Relaxed structures: Nb3CN2

Biaxial strain was applied to Nb3CN2 in the (0001) plane. Positive strain is tensile. The atoms and the rest of the lattice relaxed, so that the only stress is the imposed one.

Nb3CN2 (P-6m2), -1.5% biaxial strain in the (0001) plane, relaxed in PBE (VASP):
{"group": "P-6m2", "cell": {"a": 2.946, "c": 8.653}, "sites": [["C", "1b", 0, 0, 0.5], ["N", "2g", 0, 0, 0.1634], ["Nb", "1e", "2/3", "1/3", 0], ["Nb", "2i", "2/3", "1/3", 0.3348]]}

Nb3CN2 (P-6m2), -3% biaxial strain in the (0001) plane, relaxed in PBE (VASP):
{"group": "P-6m2", "cell": {"a": 2.901, "c": 8.699}, "sites": [["C", "1b", 0, 0, 0.5], ["N", "2g", 0, 0, 0.1636], ["Nb", "1e", "2/3", "1/3", 0], ["Nb", "2i", "2/3", "1/3", 0.3347]]}

Nb3CN2 (P-6m2), -4.5% biaxial strain in the (0001) plane, relaxed in PBE (VASP):
{"group": "P-6m2", "cell": {"a": 2.857, "c": 8.75}, "sites": [["C", "1b", 0, 0, 0.5], ["N", "2g", 0, 0, 0.1639], ["Nb", "1e", "2/3", "1/3", 0], ["Nb", "2i", "2/3", "1/3", 0.3347]]}

Nb3CN2 (P-6m2), -4.5% biaxial strain in the (0001) plane, other dimensions held, relaxed in PBE (VASP):
{"group": "P-6m2", "cell": {"a": 2.857, "c": 8.611}, "sites": [["C", "1b", 0, 0, 0.5], ["N", "2g", 0, 0, 0.1639], ["Nb", "1e", "2/3", "1/3", 0], ["Nb", "2i", "2/3", "1/3", 0.3345]]}
